Relaxed structures: SrScIn

Films of SrScIn with (100) faces were cut to different thicknesses. Each has the bulk's composition, and bare surfaces. Indices refer to the conventional cell of the ordered crystal (P4/nmm). The in-plane lattice was held at the bulk's, and all atoms relaxed.

SrScIn (P4/nmm), relaxed in PBEsol:
{"group": "P4/nmm", "origin": 2, "cell": {"a": 4.919, "c": 7.701}, "sites": [["In", "2c", 0.25, 0.25, 0.2117], ["Sc", "2a", 0.25, 0.75, 0], ["Sr", "2c", 0.25, 0.25, 0.6511]]}

SrScIn (P4/nmm), relaxed in r2SCAN+SOC:
{"group": "P4/nmm", "origin": 2, "cell": {"a": 5.029, "c": 7.67}, "sites": [["In", "2c", 0.25, 0.25, 0.2056], ["Sc", "2a", 0.25, 0.75, 0], ["Sr", "2c", 0.25, 0.25, 0.6505]]}

The (100) surface of SrScIn (P4/nmm), 4.9 Å film, relaxed in r2SCAN:
6
Lattice="5.0335 0 0 0 7.6655 0 0 0 15.462" pbc="T T F"
Sr 2.517 2.736 6.324
Sc 0 7.234 6.602
In 2.517 5.92 7.007
In 0 1.745 8.455
Sc 2.517 0.432 8.86
Sr 0 4.93 9.138

The (100) surface of SrScIn (P4/nmm), 4.9 Å film, relaxed in PBEsol:
6
Lattice="4.9186 0 0 0 7.7014 0 0 0 15.462" pbc="T T F"
Sr 2.459 2.728 6.318
Sc 0 7.323 6.634
In 2.459 5.899 7.019
In 0 1.802 8.443
Sc 2.459 0.379 8.827
Sr 0 4.974 9.144

The (100) surface of SrScIn (P4/nmm), 4.9 Å film, relaxed in r2SCAN+SOC:
6
Lattice="5.0293 0 0 0 7.67 0 0 0 15.462" pbc="T T F"
Sr 2.515 2.739 6.32
Sc 0 7.238 6.601
In 2.515 5.923 7.012
In 0 1.747 8.45
Sc 2.515 0.432 8.861
Sr 0 4.931 9.142

The (100) surface of SrScIn (P4/nmm), 7.4 Å film, relaxed in r2SCAN:
9
Lattice="5.0335 0 0 0 7.6655 0 0 0 17.924" pbc="T T F"
In 2.517 6.107 6.526
Sr 2.517 2.747 6.574
Sc 0 7.498 6.576
In 0 1.668 8.962
Sr 0 5.015 8.962
Sc 2.517 7.662 8.962
Sr 2.517 2.747 11.35
Sc 0 7.498 11.348
In 2.517 6.107 11.398

The (100) surface of SrScIn (P4/nmm), 7.4 Å film, relaxed in PBEsol:
9
Lattice="4.9186 0 0 0 7.7014 0 0 0 17.924" pbc="T T F"
Sr 2.459 2.74 6.617
In 2.459 6.084 6.576
Sc 0 7.588 6.642
In 0 1.722 8.962
Sr 0 5.042 8.962
Sc 2.459 7.678 8.962
Sr 2.459 2.74 11.307
In 2.459 6.084 11.348
Sc 0 7.588 11.282

The (100) surface of SrScIn (P4/nmm), 7.4 Å film, relaxed in r2SCAN+SOC:
9
Lattice="5.0293 0 0 0 7.67 0 0 0 17.924" pbc="T T F"
In 2.515 6.109 6.53
Sr 2.515 2.748 6.57
Sc 0 7.504 6.576
In 0 1.67 8.962
Sr 0 5.017 8.962
Sc 2.515 7.667 8.962
Sc 0 7.504 11.348
Sr 2.515 2.748 11.354
In 2.515 6.109 11.394

The (100) surface of SrScIn (P4/nmm), 9.8 Å film, relaxed in r2SCAN:
12
Lattice="5.0335 0 0 0 7.6655 0 0 0 20.3859" pbc="T T F"
Sc 0 7.173 6.525
Sr 2.517 2.543 6.559
In 2.517 5.836 6.623
In 0 1.489 8.77
Sc 2.517 7.525 8.949
Sr 0 4.903 9.096
Sr 2.517 2.763 11.29
Sc 0 0.141 11.437
In 2.517 6.177 11.616
In 0 1.829 13.763
Sr 0 5.123 13.827
Sc 2.517 0.493 13.861

The (100) surface of SrScIn (P4/nmm), 9.8 Å film, relaxed in PBEsol:
12
Lattice="4.9186 0 0 0 7.7014 0 0 0 20.3859" pbc="T T F"
Sr 2.459 2.549 6.607
Sc 0 7.285 6.618
In 2.459 5.831 6.687
In 0 1.552 8.813
Sc 2.459 7.562 8.963
Sr 0 4.939 9.117
Sr 2.459 2.763 11.269
Sc 0 0.139 11.423
In 2.459 6.149 11.572
In 0 1.87 13.699
Sc 2.459 0.416 13.767
Sr 0 5.152 13.779

The (100) surface of SrScIn (P4/nmm), 9.8 Å film, relaxed in r2SCAN+SOC:
12
Lattice="5.0293 0 0 0 7.67 0 0 0 20.3859" pbc="T T F"
Sc 0 7.183 6.529
Sr 2.515 2.546 6.561
In 2.515 5.841 6.626
In 0 1.493 8.772
Sc 2.515 7.532 8.95
Sr 0 4.907 9.096
Sr 2.515 2.763 11.29
Sc 0 0.138 11.436
In 2.515 6.177 11.614
In 0 1.829 13.76
Sr 0 5.124 13.825
Sc 2.515 0.487 13.857

The (100) surface of SrScIn (P4/nmm), 12.3 Å film, relaxed in r2SCAN:
15
Lattice="5.0335 0 0 0 7.6655 0 0 0 22.8479" pbc="T T F"
In 2.517 6.029 6.513
Sc 0 7.378 6.496
Sr 2.517 2.732 6.556
In 0 1.634 8.826
Sc 2.517 0.015 8.867
Sr 0 5.033 9.033
Sc 0 0.121 11.424
Sr 2.517 2.742 11.424
In 2.517 6.209 11.424
Sr 0 5.033 13.815
Sc 2.517 0.015 13.981
In 0 1.634 14.022
Sr 2.517 2.732 16.292
In 2.517 6.029 16.335
Sc 0 7.378 16.352

The (100) surface of SrScIn (P4/nmm), 12.3 Å film, relaxed in PBEsol:
15
Lattice="4.9186 0 0 0 7.7014 0 0 0 22.8479" pbc="T T F"
Sr 2.459 2.72 6.629
In 2.459 6.013 6.62
Sc 0 7.494 6.626
Sc 2.459 0.007 8.925
In 0 1.688 8.901
Sr 0 5.053 9.065
Sc 0 0.102 11.424
Sr 2.459 2.745 11.424
In 2.459 6.172 11.424
Sr 0 5.053 13.783
Sc 2.459 0.007 13.923
In 0 1.688 13.947
Sr 2.459 2.72 16.219
In 2.459 6.013 16.228
Sc 0 7.494 16.222

The (100) surface of SrScIn (P4/nmm), 12.3 Å film, relaxed in r2SCAN+SOC:
15
Lattice="5.0293 0 0 0 7.67 0 0 0 22.8479" pbc="T T F"
In 2.515 6.032 6.52
Sc 0 7.386 6.501
Sr 2.515 2.733 6.558
In 0 1.637 8.828
Sc 2.515 0.016 8.871
Sr 0 5.035 9.035
Sc 0 0.119 11.424
Sr 2.515 2.742 11.424
In 2.515 6.207 11.424
Sr 0 5.035 13.813
Sc 2.515 0.016 13.977
In 0 1.637 14.02
Sr 2.515 2.733 16.29
In 2.515 6.032 16.328
Sc 0 7.386 16.347
